Crystal record: Ru4Ni2AlGa5 (I4mm)

Ru4Ni2AlGa5 was derived from Ru2RhAl3 (P4/mmm) by replacing Rh by Ni, then replacing 83.3% of the Al by Ga in an ordered pattern.

Method
We optimised the atoms and lattice with plane-wave PBEsol, keeping the symmetry. For comparison we relaxed it with the machine-learned potential PET-OMat-S.

Computing times, on virtual CPUs of a shared AMD EPYC server
Method | k-points | One run
PBEsol | 8×8×8 | 1.7 min on 1 CPU
r2SCAN | 8×8×8 | 74 s on 1 CPU
PET-OMat-S | n/a | under 1 s on 1 CPU
One run is the wall time to compute the 12-atom cell from scratch, at fixed geometry with those k-points, plus any analysis of its bands, orbitals and charges, which differs between methods.

The properties listed below are for a state with no moment on Ni. The density of states is a broadened average over interpolated bands, and can be 20% or more from the value at the Fermi level itself.

Structure
data_Ru4Ni2AlGa5
_symmetry_space_group_name_H-M 'I4mm'
_symmetry_Int_Tables_number 107
_cell_length_a 4.224
_cell_length_b 4.224
_cell_length_c 17.325
_cell_angle_alpha 90
_cell_angle_beta 90
_cell_angle_gamma 90
loop_
_atom_site_label
_atom_site_fract_x
_atom_site_fract_y
_atom_site_fract_z
Ga1 0 0 0.2499
Ga2 0 0 0.7494
Ga3 0 0 0.0804
Al1 0 0 0.5823
Ga4 0 0 0.4198
Ga5 0 0 0.9192
Ru1 0 0.5 0.1624
Ru2 0 0.5 0.3375
Ni1 0 0.5 0.4996

Properties
Formation energy (eV/atom): PBEsol gives −0.414, PET-OMat-S gives −0.372
Volume per atom (Å³): PBEsol gives 12.88, PET-OMat-S gives 13.39
Bulk modulus (GPa): PBEsol gives 206, PET-OMat-S gives 175
Density of states within 0.4 eV of E_F (states/eV per atom): PBEsol gives 0.58
Shear modulus (GPa): PBEsol gives 95, PET-OMat-S gives 77
Debye temperature from elasticity (K): PBEsol gives 444, PET-OMat-S gives 405

It has no band gap in PBEsol, and the states at the Fermi level are mainly Ru d.

Stability
At 0 K, PBEsol finds no imaginary vibration at the zone centre.